Relaxed structures: Mn3Co

In Mn3Co, one Co atom in 8 was replaced by Cu, Ru or Ir. All runs used one cell of 32 atoms, in which the atoms and the lattice relaxed.

Mn3Co (Pm-3m), relaxed in LDA (VASP) (doubtful):
{"group": "Pm-3m", "cell": {"a": 3.409}, "sites": [["Co", "1a", 0, 0, 0], ["Mn", "3c", 0, 0.5, 0.5]]}

Cu substituting for Co in Mn3Co (Pm-3m), 1 in 8, spin-polarized, relaxed in PBEsol (our DFT code) (doubtful):
{"group": "Pm-3m", "cell": {"a": 6.915}, "sites": [["Co", "1b", 0.5, 0.5, 0.5], ["Co", "3c", 0, 0.5, 0.5], ["Co", "3d", 0, 0, 0.5], ["Cu", "1a", 0, 0, 0], ["Mn", "12i", 0, 0.255, 0.255], ["Mn", "12j", 0.248, 0.248, 0.5]]}

Ru substituting for Co in Mn3Co (Pm-3m), 1 in 8, relaxed in PBEsol (our DFT code) (doubtful):
{"group": "Pm-3m", "cell": {"a": 6.91}, "sites": [["Co", "1b", 0.5, 0.5, 0.5], ["Co", "3c", 0, 0.5, 0.5], ["Co", "3d", 0, 0, 0.5], ["Mn", "12i", 0, 0.2553, 0.2553], ["Mn", "12j", 0.2496, 0.2496, 0.5], ["Ru", "1a", 0, 0, 0]]}

Ir substituting for Co in Mn3Co (Pm-3m), 1 in 8, relaxed in PBEsol (our DFT code) (doubtful):
{"group": "Pm-3m", "cell": {"a": 6.916}, "sites": [["Co", "1b", 0.5, 0.5, 0.5], ["Co", "3c", 0, 0.5, 0.5], ["Co", "3d", 0, 0, 0.5], ["Ir", "1a", 0, 0, 0], ["Mn", "12i", 0, 0.2561, 0.2561], ["Mn", "12j", 0.2497, 0.2497, 0.5]]}

Ir substituting for Co in Mn3Co (Pm-3m), 1 in 8, relaxed in LDA (VASP) (doubtful):
{"group": "Pm-3m", "cell": {"a": 6.856}, "sites": [["Co", "1b", 0.5, 0.5, 0.5], ["Co", "3c", 0, 0.5, 0.5], ["Co", "3d", 0, 0, 0.5], ["Ir", "1a", 0, 0, 0], ["Mn", "12i", 0, 0.2568, 0.2568], ["Mn", "12j", 0.2497, 0.2497, 0.5]]}
